Relaxed structures: SrAgVTe3

Films of SrAgVTe3 were cut with (001) or (100) faces. Each has the bulk's composition, and bare surfaces. Indices refer to the conventional cell of the ordered crystal (P21/m). The in-plane lattice was held at the bulk's, and all atoms relaxed.

The (001) surface of SrAgVTe3 (P21/m), 9.4 Å film, spin-polarized, relaxed in r2SCAN:
12
Lattice="8.3125 0 0 0 4.2677 0 0 0 20.1361" pbc="T T F"
Te 1.795 1.067 6.528
Te 5.414 1.067 6.459
V 3.529 3.201 7.101
Sr 7.817 3.201 7.656
Ag 5.078 1.067 9.194
Te 3.261 3.201 9.774
Te 7.774 1.067 10.362
Ag 5.957 3.201 10.943
Sr 3.217 1.067 12.48
V 7.506 1.067 13.036
Te 0.928 3.201 13.608
Te 5.621 3.201 13.677

The (001) surface of SrAgVTe3 (P21/m), 9.4 Å film, spin-polarized, relaxed in PBEsol:
12
Lattice="7.8998 0 0 0 4.189 0 0 0 20.1361" pbc="T T F"
Te 1.793 1.047 6.502
Te 5.255 1.047 6.473
V 3.443 3.142 7.131
Sr 7.522 3.142 7.775
Ag 4.822 1.047 9.168
Te 3.008 3.142 9.735
Te 7.479 1.047 10.401
Ag 5.665 3.142 10.968
Sr 2.965 1.047 12.361
V 7.044 1.047 13.005
Te 0.794 3.142 13.634
Te 5.232 3.142 13.663

The (100) surface of SrAgVTe3 (P21/m), 7.6 Å film, spin-polarized, relaxed in r2SCAN:
12
Lattice="4.2677 0 0 0 9.856 0 0 0 19.371" pbc="T T F"
Te 3.201 3.931 6.432
Ag 3.201 1.259 6.879
Te 1.067 9.596 7.596
V 1.067 3.007 8.009
Sr 3.201 7.243 8.154
Te 1.067 5.317 9.511
Te 3.201 2.391 9.86
Sr 1.067 0.465 11.217
V 3.201 4.701 11.362
Te 3.201 7.968 11.775
Ag 1.067 6.449 12.492
Te 1.067 3.777 12.939

The (100) surface of SrAgVTe3 (P21/m), 7.6 Å film, spin-polarized, relaxed in PBEsol:
12
Lattice="4.189 0 0 0 9.8106 0 0 0 19.371" pbc="T T F"
Te 3.142 3.88 6.568
Ag 3.142 1.217 6.919
Te 1.047 9.614 7.822
V 1.047 2.87 8.059
Sr 3.142 7.197 8.16
Te 1.047 5.215 9.454
Te 3.142 2.457 9.917
Sr 1.047 0.475 11.211
V 3.142 4.802 11.312
Te 3.142 7.869 11.549
Ag 1.047 6.455 12.452
Te 1.047 3.792 12.803
